Relaxed structures: W2MoO9

Biaxial strain was applied to W2MoO9 in the (11-20) plane. Positive strain is tensile. Indices refer to the conventional cell of the ordered crystal (P-3m1). On the cubic axes of the simpler crystal in which Mo and W aren't told apart, (11-20) is of the type {110}. The atoms and the rest of the lattice relaxed, so that the only stress is the imposed one.

W2MoO9 (P-3m1), -1.2% biaxial strain in the (11-20) plane, relaxed in PBEsol (VASP):
{"group": "C2/m", "cell": {"a": 9.203, "b": 5.429, "c": 6.505, "beta": 90.0}, "sites": [["Mo", "2a", 0, 0, 0], ["O", "2d", 0, 0.5, 0.5], ["O", "4f", 0.25, 0.25, 0.5], ["O", "4i", 0.158, 0, 0.8255], ["O", "8j", 0.0892, 0.2516, 0.1615], ["W", "4i", 0.1665, 0.5, 0.3323]]}

W2MoO9 (P-3m1), +1.2% biaxial strain in the (11-20) plane, relaxed in PBEsol (VASP):
{"group": "C2/m", "cell": {"a": 9.426, "b": 5.326, "c": 6.663, "beta": 90.0}, "sites": [["Mo", "2a", 0, 0, 0], ["O", "2d", 0, 0.5, 0.5], ["O", "4f", 0.25, 0.25, 0.5], ["O", "4i", 0.1734, 0, 0.8371], ["O", "8j", 0.0787, 0.2472, 0.1675], ["W", "4i", 0.1674, 0.5, 0.3328]]}

W2MoO9 (P-3m1), +2.4% biaxial strain in the (11-20) plane, relaxed in PBEsol (VASP):
{"group": "C2/m", "cell": {"a": 9.538, "b": 5.279, "c": 6.742, "beta": 90.0}, "sites": [["Mo", "2a", 0, 0, 0], ["O", "2d", 0, 0.5, 0.5], ["O", "4f", 0.25, 0.25, 0.5], ["O", "4i", 0.1753, 0, 0.8359], ["O", "8j", 0.078, 0.2468, 0.167], ["W", "4i", 0.1678, 0.5, 0.333]]}

W2MoO9 (P-3m1), +2.4% biaxial strain in the (11-20) plane, other dimensions held, relaxed in PBEsol (VASP):
{"group": "C2/m", "cell": {"a": 9.538, "b": 5.378, "c": 6.742, "beta": 90.0}, "sites": [["Mo", "2a", 0, 0, 0], ["O", "2d", 0, 0.5, 0.5], ["O", "4f", 0.25, 0.25, 0.5], ["O", "4i", 0.1753, 0, 0.8351], ["O", "8j", 0.0784, 0.2463, 0.1667], ["W", "4i", 0.1679, 0.5, 0.3333]]}
